Computed properties of InAl4As4Sb (R3m)

The starting structure is that of AlAs (F-43m), with 1/5 of the Al replaced by In and 1/5 of the As replaced by Sb in one ordered arrangement.

The geometry is from HSE06 (VASP, 450 eV cutoff) under symmetry constraints. Values from r2SCAN (VASP) and the machine-learned potential MACE-MPA-0 follow a separate relaxation.

Computing times, on virtual CPUs of a shared AMD EPYC server
Method | k-points | One run
HSE06 (VASP) | 4×4×4 | 8.6 min on 16 CPUs
r2SCAN (VASP) | 7×7×7 | 4.3 min on 2 CPUs
SCAN (VASP) | 7×7×7 | 16 min on 1 CPU
ωB97X (VASP) | 4×4×4 | 55 min on 16 CPUs
MACE-MPA-0 | n/a | under 1 s on 1 CPU
One run is the wall time to compute the 10-atom cell from scratch, at fixed geometry with those k-points, plus any analysis of its bands, orbitals and charges, which differs between methods. Semilocal runs correct the energies, forces and stresses of HSE06 (VASP) for a coarse k-mesh, and a single run's time leaves them out.

Spin-orbit coupling is left out of the properties listed below, though the crystal holds Sb. The HSE06 k-mesh is coarse, which can put its gap about 0.05 eV off. A review of the runs doubts the band gap from ωB97X (VASP), as the run may have ended in a false, metastable or unconverged electronic or spin state.

The crystal is trigonal, R3m (No. 160, hexagonal axes), with a = 4.141 Å, c = 50.834 Å. Its sites are Al 3a (0, 0, 0.9995), 3a (0, 0, 0.6029), 3a (0, 0, 0.1973), 3a (0, 0, 0.8004); As 3a (0, 0, 0.6513), 3a (0, 0, 0.8489), 3a (0, 0, 0.4522), 3a (0, 0, 0.0476); In 3a (0, 0, 0.4003); Sb 3a (0, 0, 0.2496).

Band gap (eV): HSE06 gives 1.32, r2SCAN gives 1.01
Formation energy (eV/atom): HSE06 gives −0.481, r2SCAN gives −0.473, MACE-MPA-0 gives −0.340
Volume per atom (Å³): HSE06 gives 25.17, r2SCAN gives 25.22, MACE-MPA-0 gives 25.65
Bulk modulus (GPa): MACE-MPA-0 gives 64
Harmonic-mean electron mass (m_e): HSE06 gives 0.109, r2SCAN gives 0.108
Harmonic-mean hole mass (m_e): HSE06 gives 0.26, r2SCAN gives 0.26

In HSE06 the gap is direct; the valence edge is mainly Sb p; the conduction edge is mainly As s and Al s. ωB97X typically makes a semiconductor's gap 4.2 eV too wide. The hybrid ωB97X in the program VASP disagrees on the band gap, giving 6.79 eV. PBEsol in the program VASP disagrees on the band gap, giving 0.50 eV.

At 0 K, MACE-MPA-0 finds no imaginary vibration in a supercell of 40 atoms.